Computed properties of SnSi3O8 (Imm2)

SnSi3O8 was modelled from SnSi3O8 (Cmmm; itself made from SiO2 by substitution) by rearranging the Si and Sn atoms into a pattern of space group Imm2.

Method
VASP relaxed the cell in PBEsol, with PBE PAW potentials (O, Si, Sn_d), a 520 eV cutoff, Gaussian smearing of 0.02 eV. That geometry also served for the hybrid HSE06 (VASP). A copy was also relaxed with the machine-learned potential SevenNet-l3i5.

Computing times, on virtual CPUs of a shared server
Method | k-points | One run
PBEsol (VASP) | 4×4×4 | 2.6 min on 2 CPUs
mBJ (VASP) | 4×4×4 | 5.3 min on 2 CPUs
HSE06 (VASP) | 2×2×2 | 8.7 min on 6 CPUs
SevenNet-l3i5 | n/a | 2.4 s on 1 CPU
One run is the wall time to compute the 24-atom cell from scratch, at fixed geometry with those k-points, plus any analysis of its bands, orbitals and charges, which differs between methods.

Structure
data_SnSi3O8
_symmetry_space_group_name_H-M 'Imm2'
_symmetry_Int_Tables_number 44
_cell_length_a 6.171
_cell_length_b 6.188
_cell_length_c 11.24
_cell_angle_alpha 90
_cell_angle_beta 90
_cell_angle_gamma 90
loop_
_atom_site_label
_atom_site_fract_x
_atom_site_fract_y
_atom_site_fract_z
O1 0.2957 0 0.5184
O2 0.3101 0 0.9953
O3 0 0.1906 0.1261
O4 0 0.2076 0.6097
O5 0.324 0 0.7531
O6 0.2997 0 0.2335
O7 0 0.1856 0.3725
O8 0 0.1856 0.8934
Si1 0 0.5 0.1294
Si2 0.5 0 0.1139
Si3 0 0 0.0083
Si4 0 0 0.4972
Si5 0 0.5 0.3769
Sn1 0.5 0 0.3767
Si6 0 0 0.2462
Sn2 0 0 0.7472

Properties
Property | PBEsol | HSE06 | SevenNet-l3i5
Band gap (eV) | 3.29 | 5.32 | n/a
Formation energy (eV/atom) | −2.449 | n/a | −2.248
Volume per atom (Å³) | 8.94 | n/a | 9.12
Bulk modulus (GPa) | n/a | n/a | 239

In PBEsol the gap is direct in this ordered cell; the valence edge is mainly O p; the conduction edge is mainly O s, Sn s and Si s.

Stability
At 0 K, SevenNet-l3i5 finds no imaginary vibration at the zone centre. In PBEsol another ordering, of space group Cmmm, lies 5 meV/atom lower.